HfV7N8 (P2/m)

HfV7N8 was built from HfZr7N8 (P2/m; itself made from ZrN by substitution) by replacing Zr by V.

How was it computed?
Structure relaxed by PBEsol in the program VASP. Relaxed separately: the machine-learned potential PET-OMat-S.

Computing times, on virtual CPUs of a shared server
Method | k-points | One run
PBEsol (VASP) | 5×9×3 | 3.6 min on 8 CPUs
r2SCAN (VASP) | 5×9×3 | 14 min on 16 CPUs
PET-OMat-S | n/a | under 1 s on 1 CPU
One run is the wall time to compute the 16-atom cell from scratch, at fixed geometry with those k-points, plus any analysis of its bands, orbitals and charges, which differs between methods.

A machine-learned potential finds that this structure, once disturbed, distorts and gains at least 10 meV per atom. The density of states is a broadened average over interpolated bands, and can be 20% or more from the value at the Fermi level itself. The spins were started parallel, and another order may lie lower.

Where are the atoms?
The crystal is monoclinic (P2/m). Its primitive cell in extended XYZ format, in Å:
16
Lattice="5.0971 0 0.042 0 2.9258 0 -1.6194 0 9.5188" pbc="T T T"
N 1.805 0 8.424
N 0.914 1.463 6
N 0.071 0 3.448
N 4.26 1.463 1.227
N -0.783 1.463 8.334
N 3.406 0 6.113
N 2.564 1.463 3.561
N 1.672 0 1.137
V 0.166 0 7.281
V 3.311 0 2.28
V 2.549 1.463 0.021
V 2.478 1.463 7.156
V 1.739 0 4.78
V 0.999 1.463 2.405
V 0 0 0
Hf -0.81 1.463 4.759

What is known of its stability?
At 0 K, PET-OMat-S finds it unstable, with imaginary vibration at the zone centre (down to 134i cm⁻¹).

What does the calculation predict?
Property | PBEsol | PET-OMat-S
Formation energy (eV/atom) | −1.277 | −1.119
Spin moment per atom (μB) | 0.03 | n/a
Volume per atom (Å³) | 8.88 | 9.20
Bulk modulus (GPa) | n/a | 270
Density of states within 0.4 eV of E_F (states/eV per atom) | 0.71 | n/a

It has no band gap in PBEsol, and the states at the Fermi level are mainly V d.